Relaxed structures: Cu2In2S3Te

The amount of I in Cu2In2S3Te was varied, by putting it in place of one S atom (site 1 of 2) in cells of 32 and 16 atoms. In each cell the atoms and the lattice relaxed.

I substituting for S (site 1 of 2) in Cu2In2S3Te (C2), 8.33% I, relaxed in r2SCAN:
32
Lattice="-2.5355 5.7858 5.1532 -2.5355 -5.7858 5.1532 12.924 0 0.0152" pbc="T T T"
In 4.194 -0.053 0.352
S 2.447 1.438 1.44
Cu 0.746 0.024 2.177
I 5.194 -1.675 2.584
S -1.268 1.114 2.577
Cu 9.642 0.024 2.991
Cu 3.236 2.919 2.989
Cu 2.807 -3.166 3.14
S 7.941 1.438 3.729
S 1.313 -1.563 3.78
In -0.487 2.618 4.426
In -0.636 -3.056 4.479
In 6.195 -0.053 4.817
Te 10.246 -1.311 5.129
Te 3.923 1.546 5.124
Te 3.93 -4.24 5.197
Te -2.393 4.474 5.193
In 8.489 2.73 5.843
In 8.34 -3.168 5.896
In 1.917 -0.237 5.858
S -0.049 1.242 6.525
S 6.54 4.223 6.542
S 6.483 -1.659 6.75
Cu -1.88 -0.03 7.24
Cu 5.046 2.62 7.181
Cu 4.618 -2.867 7.333
S 2.659 -1.727 7.737
S -3.803 1.193 7.73
Cu 7.198 -0.03 8.235
S -1.165 -1.659 8.725
S 5.366 1.242 8.95
In 3.401 -0.237 9.617

I substituting for S (site 1 of 2) in Cu2In2S3Te (C2), 8.33% I, relaxed in PBEsol:
32
Lattice="-2.5093 5.7385 5.1158 -2.5093 -5.7385 5.1158 12.7897 0 0.0146" pbc="T T T"
In 4.146 -0.056 0.34
S 8.965 -1.55 1.405
S 2.412 1.42 1.451
Cu 0.737 0.021 2.168
I 5.14 -1.683 2.565
S -1.255 1.08 2.558
Cu 9.543 0.021 2.962
Cu 3.206 2.891 2.963
Cu 2.835 -3.103 3.105
S 1.315 -1.55 3.725
S 7.868 1.42 3.679
In -0.625 -3.037 4.443
In -0.489 2.59 4.401
In 6.134 -0.056 4.79
Te 10.144 -1.275 5.092
Te 3.881 1.555 5.081
Te 3.89 -4.184 5.165
Te -2.373 4.463 5.154
In 8.26 -3.148 5.845
In 1.895 -0.237 5.812
In 8.396 2.702 5.804
S -0.057 1.236 6.508
S 6.408 -1.652 6.723
Cu 4.936 2.636 7.141
Cu -1.855 -0.029 7.194
Cu 4.565 -2.848 7.283
S 2.631 -1.735 7.681
S -3.764 1.151 7.674
Cu 7.116 -0.029 8.168
S -1.146 -1.652 8.639
S 5.319 1.236 8.853
In 3.367 -0.237 9.55

I substituting for S (site 1 of 2) in Cu2In2S3Te (C2), 16.7% I, relaxed in r2SCAN:
16
Lattice="6.5353 -2.8819 0.0742 4.0288 2.8928 5.2201 -2.5776 -5.9117 5.2647" pbc="T T T"
Cu 1.12 -0.29 1.993
I 5.131 -1.721 2.51
Cu 2.837 -3.179 3.275
S 1.337 -1.586 3.869
In -0.593 -3.144 4.554
In 6.388 -0.219 4.836
Te 4.069 1.458 5.16
Te 3.984 -4.188 5.35
In 1.829 -5.856 5.648
In 2.022 -0.271 5.995
S -0.018 -4.491 6.677
S 6.545 -1.818 6.886
Cu 4.669 -2.935 7.539
S 2.72 -1.791 7.912
Cu 0.76 -2.999 8.329
S 5.503 -4.491 8.956

I substituting for S (site 1 of 2) in Cu2In2S3Te (C2), 16.7% I, relaxed in PBEsol:
16
Lattice="6.4752 -2.8683 0.0562 3.9766 2.8765 5.179 -2.5463 -5.8354 5.2012" pbc="T T T"
Cu 1.05 -0.229 1.995
I 5.121 -1.708 2.514
Cu 2.877 -3.11 3.197
S 1.346 -1.57 3.789
In -0.584 -3.106 4.501
In 6.279 -0.183 4.82
Te 4.001 1.493 5.126
Te 3.953 -4.127 5.277
In 1.79 -5.793 5.559
In 1.987 -0.276 5.923
S -0.03 -4.42 6.638
S 6.473 -1.789 6.82
Cu 4.621 -2.922 7.46
S 2.696 -1.791 7.83
Cu 0.756 -2.954 8.227
S 5.452 -4.488 8.838

I substituting for S (site 1 of 2) in Cu2In2S3Te (C2), 16.7% I, relaxed in HSE06:
16
Lattice="6.5863 -2.9004 0.0652 4.0503 2.9054 5.2213 -2.6029 -5.9446 5.2789" pbc="T T T"
Cu 1.102 -0.306 2.006
I 5.176 -1.707 2.53
Cu 2.885 -3.209 3.27
S 1.334 -1.631 3.917
In -0.599 -3.173 4.556
In 6.399 -0.16 4.861
Te 4.038 1.446 5.17
Te 4.033 -4.252 5.349
In 1.875 -5.892 5.671
In 2.014 -0.281 6.001
S -0.003 -4.545 6.627
S 6.609 -1.834 6.83
Cu 4.691 -2.944 7.524
S 2.729 -1.772 7.909
Cu 0.748 -3.015 8.344
S 5.518 -4.499 9.005
